Relaxed structures: TiRh4Zn2Ga

In TiRh4Zn2Ga, a fraction x of the Zn atoms was replaced by In. Every composition used one cell of 16 atoms with 4 of these sites, and the atoms and the lattice relaxed.

TiRh4Zn2Ga (P4/mmm), relaxed in PBEsol (VASP):
{"group": "P4/mmm", "cell": {"a": 4.218, "c": 6.026}, "sites": [["Ga", "1d", 0.5, 0.5, 0.5], ["Rh", "4i", 0, 0.5, 0.2533], ["Ti", "1a", 0, 0, 0], ["Zn", "1b", 0, 0, 0.5], ["Zn", "1c", 0.5, 0.5, 0]]}

Ti2Rh8Zn3InGa2 (I4/mmm), relaxed in PBEsol (VASP):
{"group": "I4/mmm", "cell": {"a": 6.016, "c": 12.222}, "sites": [["Ga", "4c", 0, 0.5, 0], ["In", "2a", 0, 0, 0], ["Rh", "16m", 0.245, 0.245, 0.3745], ["Ti", "4e", 0, 0, 0.2491], ["Zn", "2b", 0, 0, 0.5], ["Zn", "4d", 0, 0.5, 0.25]]}

TiRh4ZnInGa (I-4m2), relaxed in PBEsol (VASP):
{"group": "I-4m2", "cell": {"a": 6.067, "c": 12.37}, "sites": [["Ga", "4f", 0, 0.5, 0.0013], ["In", "2a", 0, 0, 0], ["In", "2c", 0, 0.5, 0.25], ["Rh", "16j", 0.2403, 0.2496, 0.6233], ["Ti", "4e", 0, 0, 0.2493], ["Zn", "2b", 0, 0, 0.5], ["Zn", "2d", 0, 0.5, 0.75]]}

Ti2Rh8ZnIn3Ga2 (I4/mmm), relaxed in PBEsol (VASP):
{"group": "I4/mmm", "cell": {"a": 6.043, "c": 12.827}, "sites": [["Ga", "4c", 0, 0.5, 0], ["In", "2a", 0, 0, 0], ["In", "4d", 0, 0.5, 0.25], ["Rh", "16m", 0.2446, 0.2446, 0.3794], ["Ti", "4e", 0, 0, 0.2489], ["Zn", "2b", 0, 0, 0.5]]}

TiRh4In2Ga (P4/mmm), relaxed in r2SCAN (VASP):
{"group": "P4/mmm", "cell": {"a": 4.309, "c": 6.61}, "sites": [["Ga", "1d", 0.5, 0.5, 0.5], ["In", "1b", 0, 0, 0.5], ["In", "1c", 0.5, 0.5, 0], ["Rh", "4i", 0, 0.5, 0.2525], ["Ti", "1a", 0, 0, 0]]}

TiRh4In2Ga (P4/mmm), relaxed in PBEsol (VASP):
{"group": "P4/mmm", "cell": {"a": 4.258, "c": 6.653}, "sites": [["Ga", "1d", 0.5, 0.5, 0.5], ["In", "1b", 0, 0, 0.5], ["In", "1c", 0.5, 0.5, 0], ["Rh", "4i", 0, 0.5, 0.2522], ["Ti", "1a", 0, 0, 0]]}
